Relaxed structures from a DFT study of Ge (Fd-3m) with Si on 1.85% of the Ge sites (8.1×10²⁰ cm⁻³); periodic array of neutral dopants, at the undoped r2SCAN lattice

They can include metastable forms, forms that only their symmetry keeps from distorting, and reference structures, such as a clean host or a free molecule. Many lattices were held, and may come from another functional.

A doped cell (Ge53Si), relaxed in r2SCAN on the undoped crystal's lattice:
{"group": "F-43m", "cell": {"a": 17.029}, "sites": [["Ge", "4a", 0, 0, 0], ["Ge", "16e", 0.0833, 0.0833, 0.5833], ["Ge", "16e", 0.0833, 0.0833, 0.9167], ["Ge", "16e", 0.1667, 0.1667, 0.6667], ["Ge", "16e", 0.1679, 0.1679, 0.3321], ["Ge", "24f", 0, 0, 0.3333], ["Ge", "24g", 0.0833, 0.25, 0.75], ["Ge", "48h", 0, 0.1666, 0.1666], ["Ge", "48h", 0.0836, 0.0836, 0.25], ["Si", "4c", 0.25, 0.25, 0.25]]}
